Crystal record: Sn4S3Te (C2/c)

This crystal was built from Pb4S3Te (Pmmm; itself made from PbS by substitution) by rearranging the S and Te atoms into a pattern of space group C2/c, then replacing Pb by Sn.

Method
We optimised the atoms and lattice with plane-wave PBEsol in VASP, keeping the symmetry. For comparison we relaxed it with the machine-learned potential PET-OMat-S.

Computing times, on virtual CPUs of a shared Intel Xeon server
Method | k-points | One run
PBEsol (VASP) | 5×5×5 | 3 min on 12 CPUs
r2SCAN (VASP) | 5×5×5 | 5.2 min on 12 CPUs
PET-OMat-S | n/a | under 1 s on 1 CPU
One run is the wall time to compute the 16-atom cell from scratch, at fixed geometry with those k-points, plus any analysis of its bands, orbitals and charges, which differs between methods.

A machine-learned potential finds that this structure, once disturbed, distorts and gains at least 18 meV per atom. The formation energy's elemental references include the S8 molecule.

Properties
Formation energy (eV/atom): PBEsol gives −0.388, PET-OMat-S gives −0.372
Volume per atom (Å³): PBEsol gives 25.42, PET-OMat-S gives 27.77

It has no band gap in PBEsol.

Stability
At 0 K, PET-OMat-S finds it unstable, with imaginary vibration at the zone centre (down to 70i cm⁻¹).

Structure
data_Sn4S3Te
_symmetry_space_group_name_H-M 'C2/c'
_symmetry_Int_Tables_number 15
_cell_length_a 8.225
_cell_length_b 16.804
_cell_length_c 7.16
_cell_angle_alpha 90
_cell_angle_beta 124.71
_cell_angle_gamma 90
loop_
_atom_site_label
_atom_site_fract_x
_atom_site_fract_y
_atom_site_fract_z
S1 0 0.5714 0.25
S2 0 0.054 0.25
S3 0 0.3145 0.25
Te1 0 0.1875 0.75
Sn1 0.2526 0.1812 0.276
Sn2 0.2404 0.4423 0.2501